Magnetic moments of Tm3Mn2Ni11C2 (Cmmm)

The starting structure is that of La3Ni13B2 (Cmmm), with La replaced by Tm, the Ni on one of its sites replaced by Mn, and B replaced by C.

Method
VASP relaxed the atoms and the lattice in PBE, with PBE PAW potentials (C, Mn_pv, Ni_pv, Tm_3), a 520 eV cutoff, Gaussian smearing of 0.1 eV and 6×6×3 k-points along the computed cell's own vectors. The spins are collinear and spin–orbit coupling is left out, so no moment has an orbital part. An atom's moment is the part within a sphere round it, so the atoms' moments needn't add up to the cell's. In a test, such moments on V to Ni lay typically 0.2 to 0.4 μB from measured ordered moments. In a test, a search of spin orders like the one below ended with antiparallel spins for three in four known antiferromagnets, and with parallel ones for seven in eight ferromagnets.

Computing times, on virtual CPUs of a shared Intel Xeon server
Method | k-points | Work | Runs | Total CPU time
PBE (VASP) | 6×6×3 | 1 cell of 18 atoms, relaxed | 8 | 7 h
A total includes any relaxation, mostly from another method's geometry, and further runs for band edges, spin states, other properties or references, whose cells and meshes can differ.

The 4f electrons of Tm are frozen in the core, as in Tm³⁺, so no computed moment includes theirs. By Hund's rules the free ion has 7 μB, from spin and orbit together, and a crystal's field can lower that. The PBE formation energy is against the pure elements, each relaxed by the same method, and has no fitted corrections. In a test on known compounds, such values lay typically 0.05 eV per atom from measured enthalpies, and over 0.18 in one case of ten. It doesn't show whether the crystal is stable against other compounds.

Results
Property | Method and value
Net spin moment of the 18-atom cell, without the 4f electrons of Tm | PBE gives 0.00 μB
Formation energy | PBE gives −0.283 eV/atom
Volume | PBE gives 12.75 Å³ per atom

In PBE the state given has antiparallel spins that cancel, and no gap or one of under 0.1 eV. Its spins started with sizes of 4 μB on Mn and 1.5 μB on some of the Ni. The crystal was first relaxed from a start with parallel spins, and two other patterns of signs were then tried at that geometry. The lower lay 22 meV per atom of Mn or Ni below the first state, so it was relaxed in its turn and is the one given. The first had parallel spins, with a net moment of 7.39 μB for this cell. An order that wasn't tried may lie lower. The relaxation kept the symmetry of the atoms and their starting spins. Any distortions of under 0.02 Å were then averaged out.

Structure
The crystal is orthorhombic (Cmmm). Its 18-atom cell in fractional coordinates:
a, b, c = 4.97, 4.97, 10.788 Å; α, β, γ = 90°, 90°, 120.54°
C 0.1658 0.8342 0
C 0.8342 0.1658 0
Mn 0 0.5 0.5
Mn 0.5 0 0.5
Ni 0 0 0.5
Ni 0.1682 0.8318 0.6856
Ni 0.8318 0.1682 0.6856
Ni 0.8318 0.1682 0.3144
Ni 0.1682 0.8318 0.3144
Ni 0 0 0.8761
Ni 0 0.5 0.8769
Ni 0.5 0 0.8769
Ni 0 0 0.1239
Ni 0 0.5 0.1231
Ni 0.5 0 0.1231
Tm 0.5 0.5 0
Tm 0.5 0.5 0.6823
Tm 0.5 0.5 0.3177

Spin moments in μB, without the 4f electrons of Tm, in the same order of atoms:
PBE: 0.00 0.00 3.00 −3.00 0.00 0.00 0.00 0.00 0.00 0.00 0.01 −0.01 0.00 0.01 −0.01 0.00 0.00 0.00